Monoclinic Ge2BiSbSe5 from first principles

This crystal was modelled from Ge2BiSbTe5 (Cm; itself made from Ge2Sb2Te5 by substitution) by replacing Te by Se.

How was it computed?
VASP relaxed the cell in PBE, with PBE PAW potentials (Ge_d, Se, Sb, Bi_d), a 500 eV cutoff, Gaussian smearing of 0.02 eV. That geometry also served for the hybrid HSEsol (VASP). A copy was also relaxed with the machine-learned potential MACE-MPA-0.

Computing times, on virtual CPUs of a shared server
Method | k-points | One run
PBE (VASP) | 5×5×4 | 4 min on 2 CPUs
mBJ (VASP) | 5×5×4 | 3.7 min on 2 CPUs
HSEsol (VASP) | 3×3×2 | 2.9 min on 4 CPUs
MACE-MPA-0 | n/a | under 1 s on 1 CPU
One run is the wall time to compute the 9-atom cell from scratch, at fixed geometry with those k-points, plus any analysis of its bands, orbitals and charges, which differs between methods.

A machine-learned potential finds that this structure, once disturbed, distorts and gains at least 5 meV per atom. Spin-orbit coupling is left out of the properties listed below, though the crystal holds Bi.

Where are the atoms?
The crystal is monoclinic (Cm). Its primitive cell in extended XYZ format, in Å:
9
Lattice="6.63 -2.8947 -0.036 6.63 2.8947 -0.036 -6.6568 0 6.6789" pbc="T T T"
Ge 6.663 0 0.246
Ge 2.347 0 1.312
Sb -1.439 0 2.824
Se 1.215 0 3.744
Se -2.523 0 5.213
Se 0.127 0 0.013
Se 9.176 0 1.263
Se 5.392 0 2.474
Bi 8.129 0 4.011

Ge has 6 Se at 2.56 to 3.40 Å; Bi has 6 Se at 2.84 to 3.14 Å; Sb has 6 Se at 2.62 to 3.22 Å.

What does the calculation predict?
Property | Method and value
Band gap (eV) | PBE gives 0.38, HSEsol gives 0.60
Formation energy (eV/atom) | PBE gives −0.246, MACE-MPA-0 gives −0.250
Volume per atom (Å³) | PBE gives 28.33, MACE-MPA-0 gives 28.96
Harmonic-mean electron mass (m_e) | PBE gives 0.203

In PBE the gap is direct; the valence edge is mainly Se p and Ge s.

What is known of its stability?
At 0 K, MACE-MPA-0 finds it unstable, with imaginary vibration at the zone centre (down to 80i cm⁻¹).